Crystal record: MoTi2N3 (P-3m1)

MoTi2N3 was built from HfTi2N3 (P-3m1; itself made from TiN by substitution) by replacing Hf by Mo.

How was it computed?
PBE: plane-wave DFT (VASP), gave the structure
PET-MAD-S 1.6: machine-learned potential, relaxed for itself
SCAN: meta-GGA DFT (VASP), relaxed for itself

Computing times, on virtual CPUs of a shared server
Method | k-points | One run
PBE (VASP) | 13×13×5 | 2.5 min on 1 CPU
SCAN (VASP) | 13×13×5 | 3.5 min on 2 CPUs
PET-MAD-S 1.6 | n/a | under 1 s on 1 CPU
One run is the wall time to compute the 6-atom cell from scratch, at fixed geometry with those k-points, plus any analysis of its bands, orbitals and charges, which differs between methods.

A machine-learned potential finds that this structure, once disturbed, distorts and gains at least 28 meV per atom. The density of states is a broadened average over interpolated bands, and can be 20% or more from the value at the Fermi level itself.

Where are the atoms?
The crystal is trigonal (P-3m1). Its primitive cell in JSON:
{"lattice_angstrom": [[2.9889, 0.0, 0.0], [-1.4945, 2.5885, 0.0], [0.0, 0.0, 7.568]], "species": ["N", "N", "N", "Ti", "Ti", "Mo"], "fractional": [[0.3333, 0.6667, 0.1774], [0.0, 0.0, 0.5], [0.6667, 0.3333, 0.8226], [0.3333, 0.6667, 0.661], [0.6667, 0.3333, 0.339], [0.0, 0.0, 0.0]]}

What is known of its stability?
At 0 K, PBE finds no imaginary vibration at the zone centre, though PET-MAD-S 1.6 finds it unstable, with imaginary vibration in a supercell of 24 atoms (down to 295i cm⁻¹).

What does the calculation predict?
Property | PBE | PET-MAD-S 1.6 | SCAN
Formation energy (eV/atom) | −1.212 | −1.411 | −1.389
Volume per atom (Å³) | 9.76 | 9.64 | 9.65
Bulk modulus (GPa) | 296 | 270 | n/a
Density of states at E_F (states/eV per atom) | 0.53 | n/a | 0.48
Shear modulus (GPa) | 146 | 135 | n/a

It has no band gap in PBE, and the states at the Fermi level are mainly Ti d and Mo d.